H2CdGeO4 (Pm)

The starting structure is that of HGaO2 (Pmn2_1), with Ga replaced by equal parts of Cd and Ge in one ordered arrangement.

How was it computed?
Structure relaxed by PBEsol in the program VASP. Also run on that structure: G0W0@PBE (VASP) and r2SCAN (VASP). Relaxed separately: the machine-learned potential SevenNet-l3i5.

The G0W0@PBE gap is rough, as its k-mesh is coarse.

Where are the atoms?
The crystal is monoclinic, Pm (No. 6), with a = 4.575 Å, b = 3.040 Å, c = 5.140 Å, β = 92.5°. Its sites are H 1b (0.276, 1/2, 0.982), 1a (0.706, 0, 0.493); O 1a (0.498, 0, 0.394), 1b (0.438, 1/2, 0.829), 1a (0.004, 0, 0.606), 1b (0.076, 1/2, 0.169); Ge 1b (0.235, 1/2, 0.501); Cd 1a (0.766, 0, 0.000). Cd has 6 O at 2.23 to 2.41 Å; Ge has 6 O at 1.83 to 2.03 Å.

What does the calculation predict?
Property | Method and value
Band gap (eV) | PBEsol gives 1.35, G0W0@PBE gives 3.06, r2SCAN gives 1.98
Formation energy (eV/atom) | PBEsol gives −1.359, SevenNet-l3i5 gives −1.228
Volume per atom (Å³) | PBEsol gives 8.93, SevenNet-l3i5 gives 9.39
Mean static permittivity | PBEsol gives 15.6
Bulk modulus (GPa) | PBEsol gives 137, SevenNet-l3i5 gives 113
Harmonic-mean electron mass (m_e) | PBEsol gives 0.251, r2SCAN gives 0.274

In PBEsol the gap is indirect; the valence edge is mainly O p; the conduction edge is mainly O s, Ge s and Cd s.

What is known of its stability?
At 0 K, PBEsol finds no imaginary vibration at the zone centre.

Computing times, on virtual CPUs of a shared server
Method | k-points | One run
PBEsol (VASP) | 6×9×5 | not given
r2SCAN (VASP) | 6×9×5 | not given
HSE06@PBE (GPAW) | 3×5×3 | 2.1 min on 2 CPUs
G0W0@PBE (VASP) | 3×4×2 | not given
SevenNet-l3i5 | n/a | under 1 s on 1 CPU
One run is the wall time to compute the 8-atom cell from scratch, at fixed geometry with those k-points, plus any analysis of its bands, orbitals and charges, which differs between methods.